Crystal record: Sr2Ga2Al (Immm)

Sr2Ga2Al was derived from Sr2Zn2Al (Immm) by replacing Zn by Ga.

How was it computed?
PBEsol: plane-wave DFT, gave the structure
HSE06: hybrid DFT, relaxed for itself

Computing times, on virtual CPUs of a shared AMD EPYC server
Method | k-points | One run
PBEsol | 10×10×10 | 47 s on 1 CPU
r2SCAN | 10×10×10 | 85 s on 1 CPU
HSE06 | 8×8×8 | 35 s on 8 CPUs
HSE12s | 8×8×8 | 41 s on 8 CPUs
One run is the wall time to compute the 5-atom cell from scratch, at fixed geometry with those k-points, plus any analysis of its bands, orbitals and charges, which differs between methods.

The cell's proportions changed by 24% as it relaxed. The plasma energy is the unscreened one, from the bands' slopes on the Fermi surface, which was sampled on a fine grid of its own, and not on the k-mesh. It is not the plasmon's energy, which is shifted by transitions between bands. Among metals that have been measured, Drude fits to optical data mostly come within 10% of such values for simple and noble metals. They are up to about 40% lower for transition metals and their compounds, and lower still for strongly correlated ones. The mean over directions is a root mean square. The resistivity is only the part that phonons cause in a perfect, ordered crystal, by the Boltzmann equation with harmonic phonons and no thermal expansion. In tests, half of 74 compounds measured 1.1 to 2 times r2SCAN's value, or 1.2 to 2.1 times PBEsol's, in part from their defects. A quarter measured more, carbides often several times as much, and a few about a third less than was computed. The mean over directions is the inverse of the mean conductivity, and is near a polycrystal's value. HSE06 tends to make a metal's bands too wide and its moments too large, so a GGA is often nearer to measurement.

Where are the atoms?
data_Sr2Ga2Al
_symmetry_space_group_name_H-M 'Immm'
_symmetry_Int_Tables_number 71
_cell_length_a 4.211
_cell_length_b 6.663
_cell_length_c 9.605
_cell_angle_alpha 90
_cell_angle_beta 90
_cell_angle_gamma 90
loop_
_atom_site_label
_atom_site_fract_x
_atom_site_fract_y
_atom_site_fract_z
Al1 0.5 0 0
Ga1 0 0.2219 0
Sr1 0 0 0.3125

What is known of its stability?
At 0 K, PBEsol finds no imaginary vibration in a supercell of 320 atoms.

What does the calculation predict?
Formation energy (eV/atom): PBEsol gives −0.347, HSE06 gives −0.344
Volume per atom (Å³): PBEsol gives 26.95, HSE06 gives 28.38
Resistivity from phonons at 300 K (mean over directions), in μΩ cm: PBEsol gives 58.0
Drude plasma energy (mean over directions), in eV: PBEsol gives 3.71

It has no band gap in PBEsol. It has none in HSE06 or HSE12s either.